Relaxed structures: Nb6MoRu

Films of Nb6MoRu with (100) faces were cut to different thicknesses. Each has the bulk's composition, and bare surfaces. Indices refer to the conventional cell of the ordered crystal (I4/mmm). On the tetragonal axes of the simpler crystal in which Mo and Ru aren't told apart, (100) is of the type {110}. The in-plane lattice was held at the bulk's, and all atoms relaxed.

The (100) surface of Nb6MoRu (I4/mmm), 4.5 Å film, relaxed in r2SCAN:
16
Lattice="13.0681 0 0 0 4.5684 0 0 0 15.2673" pbc="T T F"
Nb 4.924 0 6.55
Nb 8.144 0 6.55
Nb 3.245 2.284 6.51
Nb 9.823 2.284 6.51
Nb 1.554 0 6.621
Nb 11.514 0 6.621
Mo 6.534 2.284 6.596
Ru 0 2.284 6.753
Ru 6.534 0 8.514
Nb 4.98 2.284 8.646
Nb 8.088 2.284 8.646
Mo 0 0 8.671
Nb 1.61 2.284 8.718
Nb 11.458 2.284 8.718
Nb 3.289 0 8.757
Nb 9.779 0 8.757

The (100) surface of Nb6MoRu (I4/mmm), 4.5 Å film, relaxed in PBEsol:
16
Lattice="12.9343 0 0 0 4.5354 0 0 0 15.2673" pbc="T T F"
Nb 3.21 2.268 6.523
Nb 9.724 2.268 6.523
Nb 1.546 0 6.619
Nb 4.866 0 6.559
Nb 8.068 0 6.559
Nb 11.388 0 6.619
Mo 6.467 2.268 6.616
Ru 0 2.268 6.744
Ru 6.467 0 8.524
Nb 4.921 2.268 8.648
Nb 8.013 2.268 8.648
Mo 0 0 8.652
Nb 3.257 0 8.744
Nb 9.677 0 8.744
Nb 1.601 2.268 8.708
Nb 11.333 2.268 8.708

The (100) surface of Nb6MoRu (I4/mmm), 6.8 Å film, relaxed in r2SCAN:
24
Lattice="13.0681 0 0 0 4.5684 0 0 0 17.5346" pbc="T T F"
Nb 3.3 2.284 6.449
Nb 9.768 2.284 6.449
Nb 1.557 0 6.518
Nb 4.959 0 6.516
Nb 8.109 0 6.516
Nb 11.511 0 6.518
Mo 6.534 2.284 6.606
Ru 0 2.284 6.706
Mo 0 0 8.767
Nb 3.247 0 8.767
Ru 6.534 0 8.767
Nb 9.821 0 8.767
Nb 1.614 2.284 8.767
Nb 4.929 2.284 8.767
Nb 8.139 2.284 8.767
Nb 11.454 2.284 8.767
Ru 0 2.284 10.828
Mo 6.534 2.284 10.928
Nb 1.557 0 11.017
Nb 4.959 0 11.019
Nb 8.109 0 11.019
Nb 11.511 0 11.017
Nb 3.3 2.284 11.085
Nb 9.768 2.284 11.085

The (100) surface of Nb6MoRu (I4/mmm), 6.8 Å film, relaxed in PBEsol:
24
Lattice="12.9343 0 0 0 4.5354 0 0 0 17.5346" pbc="T T F"
Nb 1.547 0 6.538
Nb 4.904 0 6.534
Nb 8.03 0 6.534
Nb 11.387 0 6.538
Nb 3.265 2.268 6.465
Nb 9.67 2.268 6.465
Mo 6.467 2.268 6.621
Ru 0 2.268 6.716
Mo 0 0 8.767
Nb 3.217 0 8.767
Ru 6.467 0 8.767
Nb 9.717 0 8.767
Nb 1.604 2.268 8.767
Nb 4.875 2.268 8.767
Nb 8.059 2.268 8.767
Nb 11.331 2.268 8.767
Ru 0 2.268 10.819
Mo 6.467 2.268 10.914
Nb 1.547 0 10.997
Nb 4.904 0 11.001
Nb 8.03 0 11.001
Nb 11.387 0 10.997
Nb 3.265 2.268 11.07
Nb 9.67 2.268 11.07

The (100) surface of Nb6MoRu (I4/mmm), 9.1 Å film, relaxed in r2SCAN:
32
Lattice="13.0681 0 0 0 4.5684 0 0 0 19.8019" pbc="T T F"
Nb 1.555 0 6.549
Nb 4.962 0 6.52
Nb 8.106 0 6.52
Nb 11.514 0 6.549
Nb 3.277 2.284 6.48
Nb 9.791 2.284 6.48
Mo 6.534 2.284 6.57
Ru 0 2.284 6.718
Nb 3.252 0 8.737
Ru 6.534 0 8.717
Nb 9.816 0 8.737
Nb 4.94 2.284 8.735
Nb 8.128 2.284 8.735
Mo 0 0 8.775
Nb 1.6 2.284 8.763
Nb 11.469 2.284 8.763
Nb 4.935 0 11.039
Nb 8.134 0 11.039
Mo 6.534 2.284 11.027
Nb 1.594 0 11.067
Nb 11.474 0 11.067
Ru 0 2.284 11.085
Nb 3.282 2.284 11.065
Nb 9.786 2.284 11.065
Ru 6.534 0 13.084
Mo 0 0 13.232
Nb 3.257 0 13.322
Nb 9.811 0 13.322
Nb 1.572 2.284 13.282
Nb 4.979 2.284 13.253
Nb 8.089 2.284 13.253
Nb 11.496 2.284 13.282

The (100) surface of Nb6MoRu (I4/mmm), 9.1 Å film, relaxed in PBEsol:
32
Lattice="12.9343 0 0 0 4.5354 0 0 0 19.8019" pbc="T T F"
Nb 4.908 0 6.549
Nb 8.026 0 6.549
Nb 3.24 2.268 6.503
Nb 9.694 2.268 6.503
Nb 1.541 0 6.572
Nb 11.393 0 6.572
Mo 6.467 2.268 6.599
Ru 0 2.268 6.731
Nb 3.22 0 8.746
Ru 6.467 0 8.732
Nb 9.714 0 8.746
Nb 4.882 2.268 8.746
Nb 8.052 2.268 8.746
Mo 0 0 8.781
Nb 1.591 2.268 8.77
Nb 11.343 2.268 8.77
Nb 4.876 0 11.032
Nb 8.058 0 11.032
Mo 6.467 2.268 11.021
Nb 1.585 0 11.056
Nb 11.349 0 11.056
Ru 0 2.268 11.07
Nb 3.247 2.268 11.055
Nb 9.687 2.268 11.055
Ru 6.467 0 13.071
Mo 0 0 13.203
Nb 4.926 2.268 13.23
Nb 8.008 2.268 13.23
Nb 3.227 0 13.299
Nb 9.708 0 13.299
Nb 1.559 2.268 13.253
Nb 11.376 2.268 13.253

The (100) surface of Nb6MoRu (I4/mmm), 11.3 Å film, relaxed in r2SCAN:
40
Lattice="13.0681 0 0 0 4.5684 0 0 0 22.0692" pbc="T T F"
Nb 3.291 2.284 6.45
Nb 9.777 2.284 6.45
Nb 1.562 0 6.533
Nb 4.962 0 6.511
Nb 8.106 0 6.511
Nb 11.506 0 6.533
Mo 6.534 2.284 6.576
Ru 0 2.284 6.697
Nb 3.253 0 8.722
Ru 6.534 0 8.731
Nb 9.815 0 8.722
Nb 1.598 2.284 8.749
Nb 4.943 2.284 8.746
Nb 8.125 2.284 8.746
Nb 11.47 2.284 8.749
Mo 0 0 8.759
Nb 1.589 0 11.035
Nb 4.951 0 11.035
Nb 8.117 0 11.035
Nb 11.479 0 11.035
Ru 0 2.284 11.035
Nb 3.293 2.284 11.035
Mo 6.534 2.284 11.035
Nb 9.775 2.284 11.035
Mo 0 0 13.31
Nb 3.253 0 13.348
Ru 6.534 0 13.338
Nb 9.815 0 13.348
Nb 1.598 2.284 13.32
Nb 4.943 2.284 13.323
Nb 8.125 2.284 13.323
Nb 11.47 2.284 13.32
Ru 0 2.284 15.372
Nb 1.562 0 15.536
Nb 11.506 0 15.536
Mo 6.534 2.284 15.493
Nb 4.962 0 15.558
Nb 8.106 0 15.558
Nb 3.291 2.284 15.62
Nb 9.777 2.284 15.62

The (100) surface of Nb6MoRu (I4/mmm), 11.3 Å film, relaxed in PBEsol:
40
Lattice="12.9343 0 0 0 4.5354 0 0 0 22.0692" pbc="T T F"
Nb 4.908 0 6.545
Nb 8.027 0 6.545
Nb 3.254 2.268 6.484
Nb 9.681 2.268 6.484
Nb 1.547 0 6.564
Nb 11.387 0 6.564
Mo 6.467 2.268 6.61
Ru 0 2.268 6.722
Nb 3.221 0 8.738
Nb 9.713 0 8.738
Mo 0 0 8.775
Ru 6.467 0 8.751
Nb 1.59 2.268 8.766
Nb 4.885 2.268 8.762
Nb 8.049 2.268 8.762
Nb 11.345 2.268 8.766
Nb 1.578 0 11.035
Nb 4.894 0 11.035
Nb 8.04 0 11.035
Nb 11.356 0 11.035
Ru 0 2.268 11.035
Nb 3.257 2.268 11.035
Mo 6.467 2.268 11.035
Nb 9.677 2.268 11.035
Mo 0 0 13.295
Nb 3.221 0 13.331
Ru 6.467 0 13.319
Nb 9.713 0 13.331
Nb 1.59 2.268 13.303
Nb 4.885 2.268 13.307
Nb 8.049 2.268 13.307
Nb 11.345 2.268 13.303
Ru 0 2.268 15.348
Nb 1.547 0 15.505
Nb 4.908 0 15.525
Nb 8.027 0 15.525
Nb 11.387 0 15.505
Mo 6.467 2.268 15.459
Nb 3.254 2.268 15.585
Nb 9.681 2.268 15.585
